Orthorhombic Hf2ZrPt3Ni3Zn3 from first principles

Hf2ZrPt3Ni3Zn3 was modelled from HfPtNiZn (F-43m) by replacing 33.3% of the Hf by Zr in an ordered pattern.

Method
r2SCAN: meta-GGA DFT, gave the structure
HSE06: hybrid DFT, relaxed for itself
PBEsol: plane-wave DFT, relaxed for itself

Computing times, on virtual CPUs of a shared AMD EPYC server
Method | k-points | One run
r2SCAN | 7×7×7 | 4.5 min on 1 CPU
PBEsol | 7×7×7 | 2.9 min on 1 CPU
r2SCAN+rVV10 | 7×7×7 | 2 min on 2 CPUs
HSE06 | 7×7×7 | 2.5 min on 16 CPUs
HSE12s | 7×7×7 | 4.6 min on 16 CPUs
One run is the wall time to compute the 12-atom cell from scratch, at fixed geometry with those k-points, plus any analysis of its bands, orbitals and charges, which differs between methods.

A machine-learned potential finds that this structure, once disturbed, distorts and gains at least 18 meV per atom. The properties listed below are for a state with no moment on Ni. HSE06 tends to make a metal's bands too wide and its moments too large, so a GGA is often nearer to measurement. The density of states is a broadened average over interpolated bands, and can be 20% or more from the value at the Fermi level itself.

Structure
The crystal is orthorhombic (Imm2). Its primitive cell in POSCAR format:
Hf2ZrPt3Ni3Zn3
1.0
0 -2.54 3.5921
0 -5.1061 -3.6106
6.6038 1.283 3.6014
Ni Zn Zr Hf Pt
3 3 1 2 3
Direct
0.5 0.7457 0
0.832 0.4199 0.3359
0.168 0.084 0.6641
0 0.5007 0
0.3341 0.1656 0.3317
0.6659 0.8338 0.6683
0 0.9997 0
0.3331 0.6671 0.3339
0.6669 0.3332 0.6661
0.5 0.2537 0
0.832 0.9163 0.336
0.168 0.5803 0.664

Properties
Property | Method and value
Formation energy (eV/atom) | r2SCAN gives −0.670, HSE06 gives −0.712, PBEsol gives −0.639
Volume per atom (Å³) | r2SCAN gives 15.14, HSE06 gives 15.26, PBEsol gives 14.91
Bulk modulus (GPa) | PBEsol gives 182
Density of states within 0.4 eV of E_F (states/eV per atom) | r2SCAN gives 0.58, HSE06 gives 0.47, PBEsol gives 0.61

It has no band gap in r2SCAN. It has none in HSE06 or HSE12s either.

Stability
At 0 K, r2SCAN finds no imaginary vibration at the zone centre, though the machine-learned potential PET-OMat-S finds a vibration that is very soft or unstable.